Relaxed structures: Hf3TiBi4

One point defect at a time was put into Hf3TiBi4: Bi-on-Ti antisite; Hf vacancy (next to 5 Bi, 3 Hf and 1 Ti). The perfect cell has 32 atoms. Its lattice was held, and the atoms relaxed.

A neutral Bi-on-Ti antisite in Hf3TiBi4 (Pmmn), 32-atom cell, relaxed in r2SCAN+D3(BJ):
32
Lattice="-5.2321 0 -7.6399 5.2321 0 -7.6399 0 -10.4242 0" pbc="T T T"
Hf 0.008 -7.803 -14.424
Hf 0.008 -2.621 -14.424
Bi 0.03 -5.212 -12.93
Bi -0.149 0 -12.923
Bi -2.616 0 -10.256
Bi 2.616 0 -10.009
Bi 0.016 -7.71 -9.897
Bi -2.616 -5.212 -9.945
Bi 0.016 -2.714 -9.897
Bi 2.616 -5.212 -9.845
Hf 0.061 0 -8.554
Hf -2.616 -7.786 -8.549
Hf -2.616 -2.638 -8.549
Hf 2.616 -7.831 -8.433
Hf 2.616 -2.593 -8.433
Ti 0.023 -5.212 -8.337
Bi -2.616 0 -7.08
Hf -2.616 -5.212 -6.887
Ti 2.616 0 -6.939
Hf -0.008 -7.803 -6.784
Hf 2.616 -5.212 -6.779
Hf -0.008 -2.621 -6.784
Bi 2.616 -7.895 -5.332
Bi -0.03 -5.212 -5.29
Bi 2.616 -2.529 -5.332
Bi 0.149 0 -5.283
Bi -2.616 -7.737 -5.226
Bi -2.616 -2.687 -5.226
Bi -0.016 -7.71 -2.257
Bi -0.016 -2.714 -2.257
Hf -0.061 0 -0.914
Ti -0.023 -5.212 -0.697

A neutral Bi-on-Ti antisite in Hf3TiBi4 (Pmmn), 32-atom cell, relaxed in rVV10:
32
Lattice="-5.2723 0 -7.8676 5.2723 0 -7.8676 0 -10.5111 0" pbc="T T T"
Hf 0.004 -7.862 -14.901
Hf 0.004 -2.649 -14.901
Bi 0.021 -5.256 -13.29
Bi -0.159 0 -13.3
Bi -2.636 0 -10.548
Bi 2.636 0 -10.35
Bi -2.636 -5.256 -10.258
Bi 0.022 -7.771 -10.216
Bi 2.636 -5.256 -10.162
Bi 0.022 -2.74 -10.216
Hf -2.636 -7.84 -8.77
Hf -2.636 -2.671 -8.77
Hf 0.079 0 -8.771
Hf 2.636 -7.902 -8.641
Hf 2.636 -2.609 -8.641
Ti 0.021 -5.256 -8.54
Bi -2.636 0 -7.278
Ti 2.636 0 -7.203
Hf -2.636 -5.256 -7.12
Hf -0.004 -7.862 -7.033
Hf 2.636 -5.256 -7.029
Hf -0.004 -2.649 -7.033
Bi 2.636 -7.965 -5.465
Bi 2.636 -2.546 -5.465
Bi -2.636 -7.8 -5.367
Bi -0.021 -5.256 -5.423
Bi -2.636 -2.711 -5.367
Bi 0.159 0 -5.433
Bi -0.022 -7.771 -2.348
Bi -0.022 -2.74 -2.348
Hf -0.079 0 -0.904
Ti -0.021 -5.256 -0.672

A neutral Hf vacancy (next to 5 Bi, 3 Hf and 1 Ti) in Hf3TiBi4 (Pmmn), 32-atom cell, relaxed in r2SCAN+D3(BJ):
31
Lattice="-5.2321 0 -7.6399 5.2321 0 -7.6399 0 -10.4242 0" pbc="T T T"
Hf 0.008 -7.793 -14.481
Hf 0.029 -2.634 -14.434
Bi 0.023 -10.416 -13.097
Bi 0.025 -5.223 -12.996
Bi 0.064 -7.728 -9.959
Bi -2.616 -0.063 -10.021
Bi -2.616 -5.149 -9.918
Bi 0.174 -2.706 -9.828
Bi 2.616 -4.984 -9.704
Bi 2.616 -0.265 -9.749
Hf -0.053 -10.387 -8.531
Hf -2.616 -7.839 -8.538
Hf 2.616 -7.834 -8.449
Ti -0.043 -5.251 -8.42
Hf -2.616 -2.585 -8.45
Ti -2.616 -10.415 -6.943
Ti 2.616 -10.324 -6.838
Hf -0.008 -7.793 -6.842
Hf -2.616 -5.232 -6.823
Hf -0.029 -2.634 -6.795
Hf 2.616 -5.249 -6.716
Bi -0.023 -10.416 -5.457
Bi -2.616 -7.926 -5.394
Bi -0.025 -5.223 -5.356
Bi -2.616 -2.523 -5.361
Bi 2.616 -2.492 -5.441
Bi 2.616 -7.898 -5.33
Bi -0.064 -7.728 -2.319
Bi -0.174 -2.706 -2.188
Hf 0.053 -10.387 -0.891
Ti 0.043 -5.251 -0.78

A neutral Hf vacancy (next to 5 Bi, 3 Hf and 1 Ti) in Hf3TiBi4 (Pmmn), 32-atom cell, relaxed in rVV10:
31
Lattice="-5.2723 0 -7.8676 5.2723 0 -7.8676 0 -10.5111 0" pbc="T T T"
Hf -0.017 -2.668 -14.973
Hf 0.005 -7.853 -14.933
Bi 0.025 -0.018 -13.459
Bi 0.03 -5.245 -13.342
Bi 0.065 -7.788 -10.267
Bi -2.636 -0.046 -10.343
Bi -2.636 -5.193 -10.232
Bi 0.136 -2.731 -10.192
Bi 2.636 -5.016 -9.991
Bi 2.636 -0.296 -10.037
Hf -0.055 -10.465 -8.728
Hf -2.636 -7.902 -8.738
Hf 2.636 -7.906 -8.659
Hf -2.636 -2.593 -8.678
Ti -0.038 -5.301 -8.613
Ti -2.636 -10.498 -7.182
Ti 2.636 -10.42 -7.08
Hf -0.005 -7.853 -7.065
Hf -2.636 -5.265 -7.066
Hf 0.017 -2.668 -7.105
Hf 2.636 -5.292 -6.958
Bi -0.025 -0.018 -5.591
Bi -2.636 -7.987 -5.521
Bi 2.636 -7.97 -5.459
Bi -0.03 -5.245 -5.474
Bi -2.636 -2.537 -5.533
Bi 2.636 -2.517 -5.536
Bi -0.065 -7.788 -2.399
Bi -0.136 -2.731 -2.324
Hf 0.055 -10.465 -0.861
Ti 0.038 -5.301 -0.745
